Tetragonal MgTaCo4Ga2 from first principles

MgTaCo4Ga2 was derived from MgVRh4Ga2 (P4/mmm) by replacing Rh by Co, then replacing V by Ta.

r2SCAN: meta-GGA DFT (VASP), gave the structure
PBEsol: plane-wave DFT (GPAW), relaxed for itself
PBEsol+SOC: plane-wave DFT (VASP), at the r2SCAN geometry

Computing times, on virtual CPUs of a shared Intel Xeon server
Method | k-points | One run
r2SCAN (VASP) | 9×9×6 | not given
PBEsol (GPAW) | 9×9×6 | 2.6 min on 6 CPUs
PBEsol+SOC (VASP) | 9×9×6 | not given
LAK (VASP) | 9×9×6 | not given
PBEsol+DMFT (w2dynamics) | 12×12×8 | not given
One run is the wall time to compute the 8-atom cell from scratch, at fixed geometry with those k-points, plus any analysis of its bands, orbitals and charges, which differs between methods. DMFT's k-points and times are for primitive cells, which can have fewer atoms, and one run covers its bands and all the iterations of its loop.

r2SCAN tends to overstate a metal's moments. Optical values are for the mean permittivity over polarisations, from direct transitions, broadened by 0.1 eV or more, and lack excitons, local fields and phonons. They have a k-mesh of their own (14×14×10), which can leave them a few per cent off. Free electrons have Gaussian fillings of 0.2 eV here, and an assumed damping of 0.1 eV. In tests on known metals, the reflectance of orange or red light was typically 5 points off, but up to 30 in coloured ones such as copper and gold. The spins were started parallel, and another order may lie lower.

The crystal is tetragonal (P4/mmm). Its primitive cell in JSON:
{"lattice_angstrom": [[4.1631, 0.0, 0.0], [0.0, 4.1631, 0.0], [0.0, 0.0, 5.7759]], "species": ["Mg", "Ta", "Ga", "Ga", "Co", "Co", "Co", "Co"], "fractional": [[0.0, 0.0, 0.0], [0.5, 0.5, 0.5], [0.0, 0.0, 0.5], [0.5, 0.5, 0.0], [0.0, 0.5, 0.2536], [0.0, 0.5, 0.7464], [0.5, 0.0, 0.2536], [0.5, 0.0, 0.7464]]}

At 0 K, the machine-learned potential MACE-MPA-0 finds no imaginary vibration in a supercell of 64 atoms.

Property | r2SCAN | PBEsol | PBEsol+SOC
Formation energy (eV/atom) | −0.217 | −0.284 | n/a
Spin moment per atom (μB) | 0.20 | 0.14 | 0.14
Volume per atom (Å³) | 12.51 | 12.45 | n/a
Reflectance at 589 nm (%) | 49.9 | 51.1 | n/a
Refractive index at 589 nm | 3.89 | 3.23 | n/a

It has no band gap in r2SCAN, and the states at the Fermi level are mainly Co d. Dynamical mean-field theory (PBEsol+DMFT in w2dynamics; U = 7.3 eV and J = 0.88 eV on Co d) describes the paramagnet at 600 K. Such results depend on U and J. The paramagnet is a Fermi liquid. It has a mass enhancement of 1.6 and no large unscreened d moment.